Crystal record: TaCrN2 (P-6m2)

TaCrN2 was built from TaVN2 (P-6m2; itself made from TaN by substitution) by replacing V by Cr.

Method
PBE: plane-wave DFT (VASP), gave the structure
PET-OMat-S: machine-learned potential, relaxed for itself

Computing times, on virtual CPUs of a shared server
Method | k-points | One run
PBE (VASP) | 16×16×7 | 2 min on 1 CPU
PET-OMat-S | n/a | under 1 s on 1 CPU
One run is the wall time to compute the 4-atom cell from scratch, at fixed geometry with those k-points, plus any analysis of its bands, orbitals and charges, which differs between methods.

The density of states is a broadened average over interpolated bands, and can be 20% or more from the value at the Fermi level itself. The Fermi velocity is from interpolated bands, which at times puts it 10 to 20% too low. Bulk TaCrN2 was computed with parallel spins. At its relaxed geometry under PBE, the lower of two antiparallel starts ends about 40 meV per magnetic atom lower, so the moment, gap and stability given are not the ground state's.

Properties
Property | PBE | PET-OMat-S
Formation energy (eV/atom) | −0.677 | −0.768
Spin moment per atom (μB) | 0.20 | n/a
Volume per atom (Å³) | 9.73 | 9.71
Bulk modulus (GPa) | n/a | 266
Density of states at E_F (states/eV per atom) | 0.62 | n/a
Mean Fermi velocity (10⁵ m/s) | 2.0 | n/a

It has no band gap in PBE, and the states at the Fermi level are mainly Cr d.

Stability
At 0 K, PET-OMat-S finds no imaginary vibration in a supercell of 32 atoms.

Structure
The crystal is hexagonal (P-6m2). Its primitive cell in JSON:
{"lattice_angstrom": [[2.8697, 0.0, 0.0], [-1.4348, 2.4852, 0.0], [0.0, 0.0, 5.4584]], "species": ["N", "N", "Cr", "Ta"], "fractional": [[0.6667, 0.3333, 0.7641], [0.6667, 0.3333, 0.2359], [0.0, 0.0, 0.0], [0.0, 0.0, 0.5]]}